Triclinic Cs6NiSiGeO8 from first principles

Cs6NiSiGeO8 was built from Cs6NiSi2O8 (P-1) by replacing 50% of the Si by Ge in an ordered pattern.

The geometry is from r2SCAN (VASP, 520 eV cutoff). Single-point runs followed with the hybrid HSEsol (VASP). Values from PBEsol (GPAW) follow a separate relaxation.

Computing times, on virtual CPUs of a shared Intel Xeon server
Method | k-points | One run
r2SCAN (VASP) | 3×3×3 | not given
r2SCAN (GPAW) | 3×3×3 | 12 min on 8 CPUs
PBEsol (GPAW) | 3×3×3 | 5.7 min on 6 CPUs
r2SCAN+rVV10 (VASP) | 3×3×3 | not given
HSEsol (VASP) | 2×2×2 | not given
One run is the wall time to compute the 17-atom cell from scratch, at fixed geometry with those k-points, plus any analysis of its bands, orbitals and charges, which differs between methods.

The properties listed below are for a state with no moment on Ni.

The crystal is triclinic (P1). Its primitive cell in extended XYZ format, in Å:
17
Lattice="6.9162 -0.0125 0.0441 2.4864 6.7208 0.0536 0.2559 0.3476 8.0856" pbc="T T T"
O 1.251 3.194 2.165
O 7.355 5.135 4.124
O 1.574 3.766 5.919
O 3.661 2.026 1.53
O 8.267 6.647 6.516
O 2.358 1.858 3.931
O 5.884 5.003 6.699
O 1.45 0.506 1.718
Ge 7.438 5.22 5.921
Si 2.222 1.831 2.263
Ni 1.403 3.503 4.038
Cs 3.134 4.72 0.219
Cs 5.624 1.627 3.842
Cs 6.511 2.338 8.055
Cs 6.637 5.645 1.439
Cs 2.995 1.426 6.762
Cs 3.959 5.547 4.353

Si has 4 O at 1.63 to 1.68 Å; Ge has 4 O at 1.75 to 1.81 Å.

Method | Band gap (eV) | Formation energy (eV/atom) | Volume per atom (Å³) | Harmonic-mean electron mass (m_e)
r2SCAN | 1.81 | −1.986 | 22.11 | 4.021
HSEsol | 4.07 | n/a | n/a | n/a
PBEsol | 1.27 | −1.813 | 21.59 | n/a

In r2SCAN the gap is nearly direct; the valence edge is mainly Ni d; the conduction edge is mainly Ni d. Local-orbital LDA+U in the program SIESTA disagrees on the harmonic-mean electron mass, giving 0.398 m_e.

At 0 K, the machine-learned potential PET-OMat-S finds no imaginary vibration at the zone centre.